Relaxed structures: Sr2RuSnO6

A uniaxial stress strained Sr2RuSnO6 along [001]. Positive strain is tensile. The atoms and the rest of the lattice relaxed, so that the only stress is the imposed one.

Sr2RuSnO6 (I4/m), -1.6% uniaxial strain along [001], spin-polarized, relaxed in PBEsol (VASP):
{"group": "I4/m", "cell": {"a": 5.616, "c": 7.987}, "sites": [["O", "4e", 0, 0, 0.2445], ["O", "8h", 0.1941, 0.7009, 0], ["Ru", "2a", 0, 0, 0], ["Sn", "2b", 0, 0, 0.5], ["Sr", "4d", 0, 0.5, 0.25]]}

Sr2RuSnO6 (I4/m), -0.8% uniaxial strain along [001], spin-polarized, relaxed in PBEsol (VASP):
{"group": "I4/m", "cell": {"a": 5.601, "c": 8.052}, "sites": [["O", "4e", 0, 0, 0.2444], ["O", "8h", 0.1926, 0.6996, 0], ["Ru", "2a", 0, 0, 0], ["Sn", "2b", 0, 0, 0.5], ["Sr", "4d", 0, 0.5, 0.25]]}

Sr2RuSnO6 (I4/m), +0.8% uniaxial strain along [001], spin-polarized, relaxed in PBEsol (VASP):
{"group": "I4/m", "cell": {"a": 5.573, "c": 8.182}, "sites": [["O", "4e", 0, 0, 0.2443], ["O", "8h", 0.1898, 0.6972, 0], ["Ru", "2a", 0, 0, 0], ["Sn", "2b", 0, 0, 0.5], ["Sr", "4d", 0, 0.5, 0.25]]}

Sr2RuSnO6 (I4/m), +1.6% uniaxial strain along [001], spin-polarized, relaxed in PBEsol (VASP):
{"group": "I4/m", "cell": {"a": 5.56, "c": 8.247}, "sites": [["O", "4e", 0, 0, 0.2442], ["O", "8h", 0.1884, 0.696, 0], ["Ru", "2a", 0, 0, 0], ["Sn", "2b", 0, 0, 0.5], ["Sr", "4d", 0, 0.5, 0.25]]}

Sr2RuSnO6 (I4/m), +1.6% uniaxial strain along [001], other dimensions held, spin-polarized, relaxed in PBEsol (VASP):
{"group": "I4/m", "cell": {"a": 5.587, "c": 8.247}, "sites": [["O", "4e", 0, 0, 0.2439], ["O", "8h", 0.1893, 0.6968, 0], ["Ru", "2a", 0, 0, 0], ["Sn", "2b", 0, 0, 0.5], ["Sr", "4d", 0, 0.5, 0.25]]}
